Relaxed structures: MgRu2Sn2

One point defect at a time was put into MgRu2Sn2: Ru vacancy; Mg-on-Ru antisite; Sn interstitial. The perfect cell has 30 atoms. Its lattice was held, and the atoms relaxed.

A neutral Ru vacancy in MgRu2Sn2 (P4/mbm), 30-atom cell, relaxed in r2SCAN:
{"group": "Amm2", "cell": {"a": 9.626, "b": 10.539, "c": 10.539}, "sites": [["Mg", "4d", 0, 0.2401, 0.2545], ["Mg", "8f", 0.3316, 0.2484, 0.7499], ["Ru", "2a", 0, 0, 0.3605], ["Ru", "4c", 0.3335, 0, 0.355], ["Ru", "4c", 0.3358, 0, 0.6435], ["Ru", "4d", 0, 0.1455, 0.9961], ["Ru", "8f", 0.3319, 0.1433, 0.0001], ["Sn", "2b", 0.5, 0, 0.153], ["Sn", "2b", 0.5, 0, 0.8483], ["Sn", "4c", 0.1655, 0, 0.1524], ["Sn", "4c", 0.166, 0, 0.8413], ["Sn", "4e", 0.5, 0.1551, 0.4977], ["Sn", "8f", 0.1675, 0.1508, 0.5036]]}

A neutral Ru vacancy in MgRu2Sn2 (P4/mbm), 30-atom cell, relaxed in PBEsol:
{"group": "Amm2", "cell": {"a": 9.549, "b": 10.521, "c": 10.521}, "sites": [["Mg", "4d", 0, 0.2408, 0.2543], ["Mg", "8f", 0.3321, 0.2489, 0.75], ["Ru", "2a", 0, 0, 0.3613], ["Ru", "4c", 0.3334, 0, 0.3559], ["Ru", "4c", 0.3367, 0, 0.6426], ["Ru", "4d", 0, 0.1445, 0.9962], ["Ru", "8f", 0.3316, 0.1426, 0.9999], ["Sn", "2b", 0.5, 0, 0.1536], ["Sn", "2b", 0.5, 0, 0.8477], ["Sn", "4c", 0.1655, 0, 0.1531], ["Sn", "4c", 0.1657, 0, 0.8399], ["Sn", "4e", 0.5, 0.156, 0.4975], ["Sn", "8f", 0.1671, 0.1513, 0.504]]}

A neutral Mg-on-Ru antisite in MgRu2Sn2 (P4/mbm), 30-atom cell, relaxed in r2SCAN:
{"group": "Amm2", "cell": {"a": 9.626, "b": 10.539, "c": 10.539}, "sites": [["Mg", "2a", 0, 0, 0.6345], ["Mg", "4d", 0, 0.236, 0.2554], ["Mg", "8f", 0.3332, 0.2473, 0.7485], ["Ru", "2a", 0, 0, 0.3659], ["Ru", "4c", 0.3185, 0, 0.6422], ["Ru", "4c", 0.3342, 0, 0.3563], ["Ru", "4d", 0, 0.1438, 0.0029], ["Ru", "8f", 0.339, 0.1412, 0.0014], ["Sn", "2b", 0.5, 0, 0.1571], ["Sn", "2b", 0.5, 0, 0.8403], ["Sn", "4c", 0.1683, 0, 0.1555], ["Sn", "4c", 0.1703, 0, 0.8537], ["Sn", "4e", 0.5, 0.1516, 0.5047], ["Sn", "8f", 0.1755, 0.1612, 0.4902]]}

A neutral Mg-on-Ru antisite in MgRu2Sn2 (P4/mbm), 30-atom cell, relaxed in PBEsol:
{"group": "Amm2", "cell": {"a": 9.549, "b": 10.521, "c": 10.521}, "sites": [["Mg", "2a", 0, 0, 0.6343], ["Mg", "4d", 0, 0.2371, 0.2549], ["Mg", "8f", 0.3334, 0.2476, 0.7485], ["Ru", "2a", 0, 0, 0.3663], ["Ru", "4c", 0.3187, 0, 0.6415], ["Ru", "4c", 0.334, 0, 0.3574], ["Ru", "4d", 0, 0.1428, 0.0032], ["Ru", "8f", 0.3394, 0.1405, 0.0014], ["Sn", "2b", 0.5, 0, 0.1581], ["Sn", "2b", 0.5, 0, 0.8392], ["Sn", "4c", 0.1684, 0, 0.1562], ["Sn", "4c", 0.1703, 0, 0.8532], ["Sn", "4e", 0.5, 0.1521, 0.5049], ["Sn", "8f", 0.175, 0.162, 0.49]]}

A neutral Sn interstitial in MgRu2Sn2 (P4/mbm), 30-atom cell, relaxed in r2SCAN:
31
Lattice="7.4522 0 0 0 7.4522 0 0 0 9.6264" pbc="T T T"
Mg 0.084 0.204 0.189
Ru 3.113 1.5 0.189
Ru 6.278 2.743 0.189
Sn 3.461 4.156 0.189
Ru 0.915 5.036 0.189
Ru 4.883 6.391 0.189
Sn 1.135 2.652 1.723
Sn 2.507 6.587 1.732
Sn 5.127 0.931 1.892
Sn 6.389 4.936 1.917
Mg 4.057 3.391 2.629
Ru 2.723 1.222 3.364
Ru 6.513 2.613 3.41
Ru 1.24 4.829 3.411
Ru 4.598 6.219 3.435
Mg 0.003 7.418 3.407
Sn 4.929 1.099 5.002
Sn 1.169 2.591 5.002
Mg 3.525 4.155 5.002
Sn 6.413 4.897 5.002
Sn 2.387 6.63 5.002
Ru 2.723 1.222 6.641
Ru 6.513 2.613 6.595
Ru 1.24 4.829 6.594
Ru 4.598 6.219 6.57
Mg 0.003 7.418 6.598
Mg 4.057 3.391 7.376
Sn 5.127 0.931 8.112
Sn 6.389 4.936 8.088
Sn 1.135 2.652 8.282
Sn 2.507 6.587 8.273

A neutral Sn interstitial in MgRu2Sn2 (P4/mbm), 30-atom cell, relaxed in PBEsol:
31
Lattice="7.4391 0 0 0 7.4391 0 0 0 9.5487" pbc="T T T"
Mg 0.106 0.178 0.188
Ru 2.989 1.355 0.188
Ru 6.213 2.784 0.188
Sn 3.525 4.041 0.188
Ru 0.967 4.952 0.188
Ru 4.865 6.364 0.188
Sn 1.132 2.633 1.716
Sn 2.525 6.514 1.735
Sn 5.095 0.959 1.848
Sn 6.394 4.957 1.889
Mg 4.055 3.435 2.644
Ru 2.736 1.222 3.332
Ru 6.493 2.63 3.377
Ru 1.228 4.818 3.391
Ru 4.622 6.248 3.423
Mg 7.434 7.428 3.378
Sn 4.926 1.124 4.962
Sn 1.166 2.573 4.962
Mg 3.482 4.194 4.962
Sn 6.397 4.894 4.962
Sn 2.371 6.639 4.962
Ru 6.493 2.63 6.547
Ru 1.228 4.818 6.533
Ru 4.622 6.248 6.501
Mg 7.434 7.428 6.547
Ru 2.736 1.222 6.592
Mg 4.055 3.435 7.28
Sn 6.394 4.957 8.035
Sn 5.095 0.959 8.076
Sn 1.132 2.633 8.208
Sn 2.525 6.514 8.189
